Crystal record: Hf3CN2 (P6322)

This crystal was modelled from HfN (P63/mmc) by replacing 33.3% of the N by C in an ordered pattern.

We optimised the atoms and lattice with plane-wave PBEsol in VASP, keeping the symmetry. For comparison we relaxed it with the machine-learned potential PET-OMAD-S.

Computing times, on virtual CPUs of a shared server
Method | k-points | One run
PBEsol (VASP) | 6×7×7 | 2.7 min on 1 CPU
r2SCAN (VASP) | 6×7×7 | 3.7 min on 2 CPUs
PET-OMAD-S | n/a | under 1 s on 1 CPU
One run is the wall time to compute the 12-atom cell from scratch, at fixed geometry with those k-points, plus any analysis of its bands, orbitals and charges, which differs between methods.

The density of states is a broadened average over interpolated bands, and can be 20% or more from the value at the Fermi level itself. The formation energy's elemental references include diamond-cubic C.

The crystal is hexagonal (P6322). Its primitive cell in POSCAR format:
Hf3CN2
1.0
0 0 5.4227
0 5.4548 0
-4.724 -2.7274 0
C N Hf
2 4 6
Direct
0 0 0
0.5 0.3333 0.6667
0 0.3333 0.6667
0 0.6667 0.3333
0.5 0 0
0.5 0.6667 0.3333
0.75 0 0.6666
0.75 0.3334 0.3333
0.75 0.6667 0
0.25 0.3334 0
0.25 0.6667 0.6666
0.25 0 0.3333

Property | PBEsol | PET-OMAD-S
Formation energy (eV/atom) | −1.581 | −1.557
Volume per atom (Å³) | 11.64 | 11.68
Bulk modulus (GPa) | 271 | 228
Density of states within 0.4 eV of E_F (states/eV per atom) | 0.27 | n/a
Shear modulus (GPa) | 172 | 144
Debye temperature from elasticity (K) | 517 | 472
Highest phonon at Γ (cm⁻¹) | 721 | 691

It has no band gap in PBEsol, and the states at the Fermi level are mainly Hf d.

At 0 K, PBEsol finds no imaginary vibration at the zone centre.